Computed properties of Ag2In2GaSn3 (C222)

This crystal was built from Ag2In3Sn3 (C222; itself made from In by substitution) by replacing 33.3% of the In by Ga in an ordered pattern.

We optimised the atoms and lattice with plane-wave r2SCAN in our DFT code, keeping the symmetry. For comparison we relaxed it with the hybrid HSE06 (our DFT code), PBEsol (our DFT code) and the hybrid HSEsol (our DFT code).

Computing times, on virtual CPUs of a shared AMD EPYC server
Method | k-points | One run
r2SCAN (our DFT code) | 8×8×6 | 3.1 min on 1 CPU
r2SCAN (VASP) | 8×8×6 | not given
PBEsol (our DFT code) | 8×8×6 | 98 s on 1 CPU
r2SCAN+SOC (our DFT code) | 8×8×6 | 2.6 min on 4 CPUs
HSE06 (our DFT code) | 7×7×5 | 82 s on 8 CPUs
HSEsol (our DFT code) | 7×7×5 | 84 s on 8 CPUs
One run is the wall time to compute the 8-atom cell from scratch, at fixed geometry with those k-points, plus any analysis of its bands, orbitals and charges, which differs between methods.

A machine-learned potential finds that this structure, once disturbed, distorts and gains at least 10 meV per atom. HSE06 tends to make a metal's bands too wide and its moments too large, so a GGA is often nearer to measurement. HSEsol tends to make a metal's bands too wide and its moments too large, so a GGA is often nearer to measurement. HSEsol is HSE06's screened hybrid on PBEsol in place of PBE. The density of states is a broadened average over interpolated bands, and can be 20% or more from the value at the Fermi level itself.

Property | r2SCAN | HSE06 | PBEsol | HSEsol
Formation energy (eV/atom) | 0.163 | 0.108 | 0.060 | n/a
Volume per atom (Å³) | 23.31 | 23.53 | 22.49 | 22.56
Density of states within 0.4 eV of E_F (states/eV per atom) | 0.35 | 0.34 | 0.38 | 0.33

It has no band gap in r2SCAN. It has none in HSE06 or HSEsol either. The machine-learned potential SevenNet-l3i5 has no result, as it relaxes the crystal to another structure.

In r2SCAN it is unstable against its elements.

data_Ag2In2GaSn3
_symmetry_space_group_name_H-M 'C222'
_symmetry_Int_Tables_number 21
_cell_length_a 6.177
_cell_length_b 8.935
_cell_length_c 6.757
_cell_angle_alpha 90
_cell_angle_beta 90
_cell_angle_gamma 90
loop_
_atom_site_label
_atom_site_fract_x
_atom_site_fract_y
_atom_site_fract_z
Ag1 0.25 0.25 0.2595
Ga1 0 0 0.5
In1 0.25 0.25 0.7351
Sn1 0 0 0
Sn2 0 0.5 0
Sn3 0 0.5 0.5